Relaxed structures: Al2SiO5

In Al2SiO5, one Si atom in 4 was replaced by Li, Cu or Te. All runs used one cell of 32 atoms, in which the atoms and the lattice relaxed.

Al2SiO5 (Pnnm), relaxed in r2SCAN+D4:
{"group": "Pnnm", "cell": {"a": 7.764, "b": 7.877, "c": 5.548}, "sites": [["Al", "4e", 0, 0, 0.2419], ["Al", "4g", 0.1298, 0.3614, 0], ["O", "4g", 0.0745, 0.1385, 0.5], ["O", "4g", 0.078, 0.1372, 0], ["O", "4g", 0.103, 0.6001, 0], ["O", "8h", 0.2296, 0.8674, 0.2396], ["Si", "4g", 0.2464, 0.749, 0]]}

Li substituting for Si in Al2SiO5 (Pnnm), 1 in 4, spin-polarized, relaxed in HSE06:
32
Lattice="0 0 5.6231 7.7124 -0.0513 0 -0.0523 7.9463 0" pbc="T T T"
O 0.594 1.094 0
Si 5.803 1.95 0
O 4.409 2.781 0
Al 1.021 2.891 0
O 6.908 3.126 0
O 0.878 4.688 0
O 3.236 4.909 0
Al 6.77 5.03 0
Li 1.925 6.126 0
O 7.079 6.812 0
O 5.925 1.005 1.335
Al 7.658 -0.022 1.359
O 2.104 2.842 1.474
Al 3.791 3.887 1.452
O 5.61 4.99 1.457
O 1.642 7.072 1.485
O 3.048 0.744 2.812
Al 4.867 1.07 2.812
O 0.502 1.154 2.812
Si 1.929 1.937 2.812
O 4.44 2.836 2.812
O 3.203 5.022 2.812
Si 5.714 5.897 2.812
Al 2.85 6.783 2.812
O 7.078 6.815 2.812
O 4.616 7.106 2.812
O 2.104 2.842 4.149
O 1.642 7.072 4.138
Al 3.791 3.887 4.171
O 5.61 4.99 4.166
Al 7.658 -0.022 4.264
O 5.925 1.005 4.288

Li substituting for Si in Al2SiO5 (Pnnm), 1 in 4, spin-polarized, relaxed in PBEsol:
32
Lattice="0 0 5.6574 7.6979 -0.0638 0 -0.065 7.9588 0" pbc="T T T"
O 0.581 1.101 0
Si 5.8 1.913 0
O 4.402 2.759 0
Al 1.035 2.884 0
O 6.906 3.128 0
O 0.882 4.708 0
O 3.247 4.905 0
Al 6.716 5.027 0
Li 1.991 6.191 0
O 7.037 6.803 0
O 5.928 0.978 1.345
Al 3.792 3.9 1.449
Al -0.056 7.943 1.384
O 2.087 2.874 1.485
O 5.573 4.971 1.466
O 1.608 7.091 1.484
O 3.045 0.781 2.829
Al 4.875 1.044 2.829
O 0.477 1.175 2.829
Si 1.908 1.956 2.829
O 4.439 2.828 2.829
O 3.21 5.018 2.829
Si 5.643 5.903 2.829
Al 2.74 6.785 2.829
O 7.02 6.805 2.829
O 4.545 7.114 2.829
O 2.087 2.874 4.173
Al 3.792 3.9 4.209
O 5.573 4.971 4.192
O 1.608 7.091 4.173
O 5.928 0.978 4.313
Al -0.056 7.943 4.273

Li substituting for Si in Al2SiO5 (Pnnm), 1 in 4, spin-polarized, relaxed in r2SCAN:
32
Lattice="0 0 5.6291 7.7003 -0.0554 0 -0.0564 7.9385 0" pbc="T T T"
O 0.6 1.092 0
Si 5.793 1.93 0
O 4.401 2.765 0
Al 1.026 2.887 0
O 6.902 3.118 0
O 0.878 4.701 0
O 3.26 4.91 0
Al 6.74 5.022 0
Li 1.963 6.146 0
O 7.047 6.8 0
O 5.923 0.992 1.337
Al 7.677 -0.05 1.367
O 2.094 2.855 1.476
Al 3.793 3.886 1.451
O 5.588 4.974 1.459
O 1.622 7.066 1.48
O 3.039 0.761 2.815
Al 4.865 1.056 2.815
O 0.491 1.162 2.815
Si 1.914 1.946 2.815
O 4.442 2.829 2.815
O 3.193 5.009 2.815
Si 5.683 5.892 2.815
Al 2.796 6.773 2.815
O 7.05 6.797 2.815
O 4.581 7.094 2.815
O 1.622 7.066 4.149
O 2.094 2.855 4.153
Al 3.793 3.886 4.178
O 5.588 4.974 4.17
Al 7.677 -0.05 4.262
O 5.923 0.992 4.292

Li substituting for Si in Al2SiO5 (Pnnm), 1 in 4, spin-polarized, relaxed in r2SCAN+D4:
32
Lattice="0 0 5.6189 7.6749 -0.0587 0 -0.0598 7.9181 0" pbc="T T T"
O 0.6 1.091 0
Si 5.771 1.919 0
O 4.38 2.75 0
Al 1.023 2.884 0
O 6.878 3.107 0
O 0.879 4.698 0
O 3.255 4.903 0
Al 6.717 5.005 0
Li 1.966 6.137 0
O 7.013 6.78 0
O 5.903 0.982 1.334
Al 7.65 -0.054 1.364
Al 3.783 3.875 1.449
O 2.086 2.852 1.473
O 5.565 4.952 1.456
O 1.612 7.048 1.475
O 3.025 0.758 2.809
Al 4.848 1.049 2.809
O 0.482 1.163 2.809
Si 1.905 1.944 2.809
O 4.431 2.818 2.809
O 3.179 4.993 2.809
Si 5.66 5.87 2.809
Al 2.78 6.752 2.809
O 7.027 6.77 2.809
O 4.562 7.072 2.809
O 2.086 2.852 4.145
O 1.612 7.048 4.144
Al 3.783 3.875 4.17
O 5.565 4.952 4.163
Al 7.65 -0.054 4.255
O 5.903 0.982 4.285

Cu substituting for Si in Al2SiO5 (Pnnm), 1 in 4, spin-polarized, relaxed in HSE06:
32
Lattice="0 0 5.5936 7.8037 0.0699 0 0.071 7.9904 0" pbc="T T T"
O 0.592 1.087 0
Si 5.893 2.041 0
Al 1.038 2.827 0
O 4.503 2.902 0
O 7.005 3.215 0
O 0.79 4.646 0
O 3.362 5.036 0
Al 6.819 5.124 0
Cu 1.788 6.071 0
O 7.451 6.904 0
O 6.023 1.093 1.33
Al 0.032 0.02 1.376
Al 3.846 4 1.438
O 1.853 7.137 1.441
O 2.122 2.909 1.461
O 5.807 5.154 1.466
O 3.138 0.842 2.797
O 0.582 1.154 2.797
Al 4.938 1.159 2.797
Si 1.995 1.985 2.797
O 4.511 2.946 2.797
O 3.319 5.124 2.797
Si 5.927 6.071 2.797
Al 3.019 6.91 2.797
O 7.289 7.001 2.797
O 4.795 7.233 2.797
O 2.122 2.909 4.133
O 5.807 5.154 4.128
Al 0.032 0.02 4.217
Al 3.846 4 4.156
O 1.853 7.137 4.152
O 6.023 1.093 4.263

Cu substituting for Si in Al2SiO5 (Pnnm), 1 in 4, spin-polarized, relaxed in PBEsol:
32
Lattice="0 0 5.6226 7.8051 0.0569 0 0.0576 7.9992 0" pbc="T T T"
O 0.597 1.086 0
Si 5.893 2.019 0
Al 1.048 2.836 0
O 4.495 2.884 0
O 7.004 3.206 0
O 0.786 4.653 0
O 3.384 5.048 0
Al 6.81 5.116 0
Cu 1.796 6.09 0
O 7.397 6.903 0
O 6.03 1.069 1.339
Al 0.032 0.012 1.386
Al 3.869 4.013 1.444
O 2.128 2.925 1.467
O 5.774 5.124 1.471
O 1.816 7.144 1.464
O 3.139 0.846 2.811
O 0.564 1.168 2.811
Al 4.945 1.153 2.811
Si 1.992 1.998 2.811
O 4.526 2.944 2.811
O 3.321 5.13 2.811
Si 5.899 6.054 2.811
Al 2.991 6.92 2.811
O 7.276 6.976 2.811
O 4.779 7.239 2.811
Al 0.032 0.012 4.236
O 2.128 2.925 4.155
Al 3.869 4.013 4.178
O 5.774 5.124 4.151
O 1.816 7.144 4.158
O 6.03 1.069 4.284

Cu substituting for Si in Al2SiO5 (Pnnm), 1 in 4, spin-polarized, relaxed in r2SCAN:
32
Lattice="0 0 5.5994 7.7995 0.0677 0 0.0687 7.9888 0" pbc="T T T"
O 0.603 1.084 0
Si 5.883 2.031 0
Al 1.041 2.829 0
O 4.493 2.892 0
O 6.997 3.205 0
O 0.788 4.643 0
O 3.377 5.044 0
Al 6.813 5.118 0
Cu 1.793 6.076 0
O 7.422 6.902 0
O 6.022 1.084 1.331
Al 0.035 0.015 1.379
Al 3.855 4.007 1.44
O 2.124 2.916 1.463
O 5.792 5.141 1.467
O 1.838 7.134 1.454
O 3.138 0.853 2.8
O 0.573 1.162 2.8
Al 4.939 1.158 2.8
Si 1.988 1.992 2.8
O 4.525 2.949 2.8
O 3.314 5.125 2.8
Si 5.919 6.063 2.8
Al 3.01 6.914 2.8
O 7.284 6.987 2.8
O 4.79 7.23 2.8
O 2.124 2.916 4.137
O 5.792 5.141 4.132
O 1.838 7.134 4.145
Al 0.035 0.015 4.22
Al 3.855 4.007 4.16
O 6.022 1.084 4.268

Cu substituting for Si in Al2SiO5 (Pnnm), 1 in 4, spin-polarized, relaxed in r2SCAN+D4:
32
Lattice="0 0 5.5901 7.7705 0.0634 0 0.0642 7.9663 0" pbc="T T T"
O 0.603 1.081 0
Si 5.858 2.017 0
Al 1.038 2.823 0
O 4.47 2.875 0
O 6.969 3.192 0
O 0.785 4.633 0
O 3.372 5.037 0
Al 6.784 5.098 0
Cu 1.79 6.062 0
O 7.38 6.879 0
O 6 1.071 1.329
Al 0.031 0.015 1.377
Al 3.846 3.997 1.437
O 2.117 2.913 1.46
O 5.761 5.113 1.464
O 1.827 7.118 1.451
O 3.124 0.85 2.795
O 0.563 1.164 2.795
Al 4.921 1.152 2.795
Si 1.978 1.991 2.795
O 4.515 2.939 2.795
O 3.296 5.109 2.795
Si 5.891 6.036 2.795
Al 2.993 6.894 2.795
O 7.258 6.953 2.795
O 4.77 7.207 2.795
O 2.117 2.913 4.13
O 5.761 5.113 4.126
O 1.827 7.118 4.139
Al 0.031 0.015 4.213
Al 3.846 3.997 4.153
O 6 1.071 4.261

Te substituting for Si in Al2SiO5 (Pnnm), 1 in 4, relaxed in HSE06:
32
Lattice="0 0 5.6787 7.7876 -0.1698 0 -0.1727 7.9477 0" pbc="T T T"
O 0.533 1.111 0
Si 5.911 1.856 0
O 4.497 2.646 0
Al 1.033 2.899 0
O 7.001 3.08 0
O 3.291 4.618 0
O 0.823 4.863 0
Al 6.712 4.962 0
Te 2.194 6.231 0
O 6.966 6.733 0
Al 7.674 -0.132 1.387
O 5.989 0.939 1.36
O 2.086 2.819 1.495
Al 3.88 3.771 1.472
O 5.573 4.899 1.482
O 1.367 6.902 1.58
O 3.066 0.73 2.839
Al 4.901 0.987 2.839
O 0.507 1.123 2.839
Si 1.931 1.902 2.839
O 4.491 2.756 2.839
O 3.233 4.973 2.839
Si 5.564 5.829 2.839
Al 2.662 6.797 2.839
O 6.884 6.786 2.839
O 4.463 7.053 2.839
O 1.367 6.902 4.099
O 2.086 2.819 4.183
Al 3.88 3.771 4.206
O 5.573 4.899 4.196
Al 7.674 -0.132 4.292
O 5.989 0.939 4.319

Te substituting for Si in Al2SiO5 (Pnnm), 1 in 4, relaxed in PBEsol:
32
Lattice="0 0 5.7051 7.802 -0.177 0 -0.1798 7.9722 0" pbc="T T T"
O 0.531 1.119 0
Si 5.923 1.85 0
O 4.496 2.641 0
Al 1.036 2.911 0
O 7.011 3.086 0
O 3.308 4.636 0
O 0.815 4.869 0
Al 6.719 4.971 0
Te 2.19 6.256 0
O 6.97 6.748 0
Al 7.683 -0.138 1.395
O 6 0.929 1.368
O 2.095 2.835 1.501
Al 3.89 3.776 1.477
O 5.579 4.9 1.485
O 1.35 6.927 1.599
O 3.071 0.729 2.853
Al 4.911 0.987 2.853
O 0.498 1.134 2.853
Si 1.934 1.911 2.853
O 4.505 2.759 2.853
O 3.252 4.988 2.853
Si 5.558 5.832 2.853
Al 2.66 6.813 2.853
O 6.889 6.797 2.853
O 4.464 7.078 2.853
O 1.35 6.927 4.106
O 2.095 2.835 4.204
Al 3.89 3.776 4.228
O 5.579 4.9 4.22
Al 7.683 -0.138 4.31
O 6 0.929 4.337

Te substituting for Si in Al2SiO5 (Pnnm), 1 in 4, relaxed in r2SCAN:
32
Lattice="0 0 5.6837 7.7937 -0.1671 0 -0.1701 7.943 0" pbc="T T T"
O 0.548 1.106 0
Si 5.906 1.855 0
O 4.491 2.642 0
Al 1.034 2.898 0
O 7.002 3.075 0
O 3.305 4.628 0
O 0.825 4.857 0
Al 6.72 4.96 0
Te 2.202 6.242 0
O 6.97 6.732 0
Al 7.682 -0.128 1.388
O 5.995 0.937 1.36
O 2.092 2.821 1.496
Al 3.88 3.771 1.475
O 5.58 4.895 1.484
O 1.363 6.899 1.589
O 3.067 0.73 2.842
Al 4.905 0.986 2.842
O 0.503 1.13 2.842
Si 1.931 1.904 2.842
O 4.5 2.756 2.842
O 3.223 4.968 2.842
Si 5.583 5.826 2.842
Al 2.668 6.789 2.842
O 6.9 6.784 2.842
O 4.474 7.046 2.842
O 1.363 6.899 4.095
O 2.092 2.821 4.188
Al 3.88 3.771 4.209
O 5.58 4.895 4.2
Al 7.682 -0.128 4.296
O 5.995 0.937 4.323

Te substituting for Si in Al2SiO5 (Pnnm), 1 in 4, relaxed in r2SCAN+D4:
32
Lattice="0 0 5.6737 7.7662 -0.1694 0 -0.1723 7.9222 0" pbc="T T T"
O 0.552 1.104 0
Si 5.881 1.845 0
O 4.466 2.628 0
Al 1.031 2.895 0
O 6.976 3.064 0
O 3.299 4.624 0
O 0.825 4.848 0
Al 6.699 4.944 0
Te 2.204 6.236 0
O 6.936 6.713 0
Al 7.653 -0.13 1.385
O 5.971 0.929 1.358
O 2.085 2.818 1.493
Al 3.865 3.759 1.472
O 5.56 4.874 1.481
O 1.354 6.879 1.586
O 3.054 0.726 2.837
Al 4.887 0.98 2.837
O 0.495 1.133 2.837
Si 1.922 1.902 2.837
O 4.487 2.747 2.837
O 3.208 4.952 2.837
Si 5.561 5.803 2.837
Al 2.654 6.767 2.837
O 6.876 6.76 2.837
O 4.454 7.024 2.837
O 1.354 6.879 4.088
O 2.085 2.818 4.181
Al 3.865 3.759 4.202
O 5.56 4.874 4.193
Al 7.653 -0.13 4.289
O 5.971 0.929 4.316
